Relaxed structures: PtPd2NiGe4

In PtPd2NiGe4, a fraction x of the Ge atoms was replaced by Si. Every composition used one cell of 8 atoms with 4 of these sites, and the atoms and the lattice relaxed.

PtPd2NiGe4 (Pm), relaxed in PBEsol (Quantum ESPRESSO):
{"group": "Pm", "cell": {"a": 5.625, "b": 3.582, "c": 6.055, "beta": 90.17}, "sites": [["Ge", "1a", 0.1744, 0, 0.4022], ["Ge", "1a", 0.6996, 0, 0.0956], ["Ge", "1b", 0.3086, 0.5, 0.924], ["Ge", "1b", 0.8234, 0.5, 0.5747], ["Ni", "1b", 0.995, 0.5, 0.1934], ["Pd", "1a", 0.5019, 0, 0.6876], ["Pd", "1b", 0.4922, 0.5, 0.3079], ["Pt", "1a", 0.0049, 0, 0.8146]]}
